Relaxed structures: YSc2N3

In YSc2N3, one Sc atom in 10 was replaced by Al or Ga. All runs used one cell of 30 atoms, in which the atoms and the lattice relaxed.

YSc2N3 (C2/m), relaxed in PBEsol (Quantum ESPRESSO):
{"group": "C2/m", "cell": {"a": 5.652, "b": 9.77, "c": 3.247, "beta": 125.05}, "sites": [["N", "2c", 0, 0, 0.5], ["N", "4h", 0, 0.324, 0.5], ["Sc", "4g", 0, 0.1682, 0], ["Y", "2b", 0, 0.5, 0]]}

Al substituting for Sc in YSc2N3 (C2/m), 1 in 10, relaxed in PBEsol (Quantum ESPRESSO):
30
Lattice="4.8462 2.3086 -4.863 4.8462 2.3086 4.863 6.4605 -4.6148 0" pbc="T T T"
N 8.075 0.004 -3.154
Sc 4.847 2.308 -3.227
N 6.408 -2.308 -1.764
N 9.686 -2.306 -1.715
N 6.461 2.309 -1.714
N 9.698 2.308 -1.715
Sc 3.237 0.001 -1.636
Sc 6.454 0.006 -1.637
Sc 9.692 0.001 -1.623
Sc 12.929 -0.003 -1.637
Y 4.846 -2.307 -0.009
Y 8.074 -2.293 0.001
Y 11.293 -2.288 0.017
N 1.615 0 -0.009
N 4.849 0.004 -0.007
N 8.094 -0.002 0.015
N 11.289 0.005 0.015
N 14.535 -0.001 -0.007
Y 8.09 2.291 0.017
Y 11.309 2.296 0.001
Sc 3.23 0.001 1.636
Sc 6.475 0.001 1.63
Sc 12.908 0.002 1.63
N 6.462 -2.31 1.709
N 9.682 -2.281 1.714
Al 9.692 0.001 1.719
N 6.461 2.309 1.711
N 9.702 2.284 1.714
N 8.129 0.002 3.099
Sc 11.301 -2.306 3.227

Ga substituting for Sc in YSc2N3 (C2/m), 1 in 10, relaxed in PBEsol (Quantum ESPRESSO):
30
Lattice="4.8591 2.313 -4.8724 4.8591 2.313 4.8724 6.4771 -4.6225 0" pbc="T T T"
N 8.098 -0.01 -3.17
Sc 4.86 2.307 -3.231
N 6.456 -2.321 -1.746
N 9.711 -2.297 -1.716
N 6.479 2.313 -1.715
N 9.724 2.302 -1.716
Sc 3.238 0.01 -1.629
Sc 6.477 0.024 -1.631
Sc 9.717 0.002 -1.638
Sc 12.957 -0.02 -1.631
Y 4.858 -2.311 -0.005
Y 8.099 -2.291 0.011
Y 11.322 -2.286 0.024
N 1.62 0 -0.022
N 4.854 0.003 -0.015
N 8.055 0.002 -0.046
N 11.379 0.003 -0.046
N 14.58 0.001 -0.015
Y 8.113 2.29 0.024
Y 11.336 2.296 0.011
Sc 3.239 0.007 1.641
Sc 6.478 -0.002 1.633
Sc 12.956 0.007 1.633
N 9.709 -2.357 1.716
N 6.477 -2.298 1.703
N 6.479 2.313 1.713
N 9.725 2.362 1.716
Ga 9.717 0.002 1.773
N 8.12 0.012 3.126
Sc 4.861 2.304 3.244
